Computed properties of Ca3FeCu2O6 (C2/m)

Ca3FeCu2O6 was modelled from CaCuO2 (P4/mmm) by replacing 33.3% of the Cu by Fe in an ordered pattern.

How was it computed?
The geometry is from r2SCAN (our DFT code, 500 eV cutoff) under symmetry constraints. Single-point runs followed with PBEsol+SOC (VASP). Values from PBEsol (our DFT code) follow a separate relaxation.

Computing times, on virtual CPUs of a shared AMD EPYC server
Method | k-points | One run
r2SCAN (our DFT code) | 7×7×5 | 2.4 min on 1 CPU
PBEsol (our DFT code) | 7×7×5 | 86 s on 1 CPU
PBEsol+SOC (VASP) | 7×7×5 | not given
MS-B86bl (VASP) | 7×7×5 | not given
r2SCAN+rVV10 (our DFT code) | 7×7×5 | 51 s on 2 CPUs
HSE06 (our DFT code) | 7×7×5 | 58 s on 12 CPUs
One run is the wall time to compute the 12-atom cell from scratch, at fixed geometry with those k-points, plus any analysis of its bands, orbitals and charges, which differs between methods.

r2SCAN tends to overstate a metal's moments. r2SCAN often misses the gap of magnetic compounds like this one. Bulk Ca3FeCu2O6 was computed with parallel spins. At its relaxed geometry under PBEsol, the lower of two antiparallel starts ends within 15 meV per magnetic atom, so the true order is left open.

Where are the atoms?
data_Ca3FeCu2O6
_symmetry_space_group_name_H-M 'C2/m'
_symmetry_Int_Tables_number 12
_cell_length_a 8.346
_cell_length_b 5.448
_cell_length_c 6.316
_cell_angle_alpha 90
_cell_angle_beta 100.47
_cell_angle_gamma 90
loop_
_atom_site_label
_atom_site_fract_x
_atom_site_fract_y
_atom_site_fract_z
O1 0.0806 0.241 0.3404
O2 0.25 0.25 0
Ca1 0.3337 0 0.3241
Ca2 0 0 0
Fe1 0 0 0.5
Cu1 0.669 0 0.1715

What does the calculation predict?
Property | r2SCAN | PBEsol | PBEsol+SOC
Formation energy (eV/atom) | −2.116 | −1.949 | n/a
Spin moment per atom (μB) | 0.29 | 0.28 | 0.28
Volume per atom (Å³) | 11.77 | 11.55 | n/a
Bulk modulus (GPa) | n/a | 131 | n/a

It has no band gap in r2SCAN, and the states at the Fermi level are mainly Cu d and O p. PBEsol+DMFT in the program w2dynamics has no result, as it moved more charge than its fixed density allows.

What is known of its stability?
At 0 K, r2SCAN finds no imaginary vibration at the zone centre. Its r2SCAN energy of mixing from CaCuO2 and CaFeO2 in the P4/mmm structure is −36 meV/atom.